Relaxed structures: Zr4Ti2NbMoSi8

A uniaxial stress strained Zr4Ti2NbMoSi8 along [010]. Positive strain is tensile. Indices refer to the conventional cell of the ordered crystal (Cm). The atoms and the rest of the lattice relaxed, so that the only stress is the imposed one.

Zr4Ti2NbMoSi8 (Cm), -0.8% uniaxial strain along [010], relaxed in PBE (VASP):
{"group": "Cm", "cell": {"a": 10.338, "b": 7.418, "c": 8.517, "beta": 127.09}, "sites": [["Mo", "2a", 0.3992, 0, 0.6775], ["Nb", "2a", 0.3992, 0.5, 0.6764], ["Si", "2a", 0.0865, 0.5, 0.5432], ["Si", "2a", 0.0904, 0, 0.5439], ["Si", "2a", 0.4525, 0, 0.0407], ["Si", "2a", 0.4553, 0.5, 0.0433], ["Si", "4b", 0.0515, 0.2521, 0.9574], ["Si", "4b", 0.4057, 0.2488, 0.4554], ["Ti", "2a", 0.2764, 0, 0.1753], ["Ti", "2a", 0.2786, 0.5, 0.1765], ["Zr", "4b", 0.0978, 0.2518, 0.3243], ["Zr", "4b", 0.226, 0.2508, 0.8246]]}

Zr4Ti2NbMoSi8 (Cm), -1.6% uniaxial strain along [010], relaxed in PBE (VASP):
{"group": "Cm", "cell": {"a": 10.352, "b": 7.358, "c": 8.542, "beta": 127.01}, "sites": [["Mo", "2a", 0.3986, 0, 0.6772], ["Nb", "2a", 0.3989, 0.5, 0.6763], ["Si", "2a", 0.0871, 0.5, 0.5434], ["Si", "2a", 0.0906, 0, 0.5442], ["Si", "2a", 0.4523, 0, 0.041], ["Si", "2a", 0.4551, 0.5, 0.0432], ["Si", "4b", 0.0515, 0.2523, 0.9573], ["Si", "4b", 0.4055, 0.2487, 0.4553], ["Ti", "2a", 0.2767, 0, 0.1752], ["Ti", "2a", 0.2792, 0.5, 0.1768], ["Zr", "4b", 0.0981, 0.2516, 0.3242], ["Zr", "4b", 0.2257, 0.2508, 0.8246]]}

Zr4Ti2NbMoSi8 (Cm), -2.4% uniaxial strain along [010], relaxed in PBE (VASP):
{"group": "Cm", "cell": {"a": 10.366, "b": 7.298, "c": 8.567, "beta": 126.93}, "sites": [["Mo", "2a", 0.398, 0, 0.6768], ["Nb", "2a", 0.3987, 0.5, 0.6764], ["Si", "2a", 0.0876, 0.5, 0.5436], ["Si", "2a", 0.0908, 0, 0.5445], ["Si", "2a", 0.452, 0, 0.0413], ["Si", "2a", 0.455, 0.5, 0.0431], ["Si", "4b", 0.0515, 0.2524, 0.9571], ["Si", "4b", 0.4054, 0.2486, 0.4552], ["Ti", "2a", 0.277, 0, 0.1751], ["Ti", "2a", 0.2798, 0.5, 0.1771], ["Zr", "4b", 0.0983, 0.2515, 0.3241], ["Zr", "4b", 0.2253, 0.2508, 0.8247]]}

Zr4Ti2NbMoSi8 (Cm), -2.4% uniaxial strain along [010], other dimensions held, relaxed in PBE (VASP):
{"group": "Cm", "cell": {"a": 10.325, "b": 7.298, "c": 8.493, "beta": 127.16}, "sites": [["Mo", "2a", 0.3983, 0, 0.6766], ["Nb", "2a", 0.3986, 0.5, 0.6759], ["Si", "2a", 0.0869, 0.5, 0.5434], ["Si", "2a", 0.0903, 0, 0.5442], ["Si", "2a", 0.4525, 0, 0.0413], ["Si", "2a", 0.4553, 0.5, 0.0433], ["Si", "4b", 0.0516, 0.2523, 0.9574], ["Si", "4b", 0.4054, 0.2487, 0.4547], ["Ti", "2a", 0.2766, 0, 0.1748], ["Ti", "2a", 0.2791, 0.5, 0.1764], ["Zr", "4b", 0.0986, 0.2515, 0.3248], ["Zr", "4b", 0.2257, 0.2508, 0.8252]]}
